Computed properties of LaScO3 (P-6m2)

LaScO3 was derived from LaYO3 (P3; itself made from La2O3 by substitution) by replacing Y by Sc.

How was it computed?
We optimised the atoms and lattice with plane-wave PBEsol in Quantum ESPRESSO, keeping the symmetry. We then ran G0W0@PBE (VASP) on the result. For comparison we relaxed it with the machine-learned potential PET-OMAD-S.

Computing times, on virtual CPUs of a shared server
Method | k-points | One run
PBEsol (Quantum ESPRESSO) | 5×5×8 | 3.1 min on 1 CPU
r2SCAN (GPAW) | 5×5×8 | not given
HSEsol (VASP) | 3×3×4 | not given
G0W0@PBE (VASP) | 2×2×4 | not given
PET-OMAD-S | n/a | under 1 s on 1 CPU
One run is the wall time to compute the 5-atom cell from scratch, at fixed geometry with those k-points, plus any analysis of its bands, orbitals and charges, which differs between methods.

The G0W0@PBE gap is rough, as its k-mesh is coarse. The thermal expansion is from quasi-harmonic theory to first order, for the perfect crystal. Against 85 measured crystals, PBEsol's mean coefficient was typically 8% off in insulators and 12% in metals, mostly too low, and one time in ten a quarter off or more. The phonons were computed in supercells, with k-meshes of their own. The learned potential's expansion is only a rough guide: typically 10% off PBEsol's, and at times a third or more.

Where are the atoms?
The crystal is hexagonal (P-6m2). Its primitive cell in fractional coordinates:
a, b, c = 5.94, 5.94, 2.993 Å; α, β, γ = 90°, 90°, 120°
O 0.5151 0.4849 0
O 0.9699 0.4849 0
O 0.5151 0.0301 0
Sc 0.6667 0.3333 0.5
La 0.3333 0.6667 0.5

What does the calculation predict?
Band gap (eV): PBEsol gives 1.47, G0W0@PBE gives 2.97
Formation energy (eV/atom): PBEsol gives −3.271
Volume per atom (Å³): PBEsol gives 18.29, PET-OMAD-S gives 18.63
Mean linear thermal expansion coefficient at 300 K (10⁻⁶/K): PBEsol gives 8.12, PET-OMAD-S gives 12.16

In PBEsol the gap is indirect; the valence edge is mainly O p; the conduction edge is mainly La d and Sc d.

What has been measured?
A sample of this composition has been made, with a cell that fits Pnma (Nomura (n.d.)).

What is known of its stability?
At 0 K, PBEsol finds no imaginary vibration at the zone centre.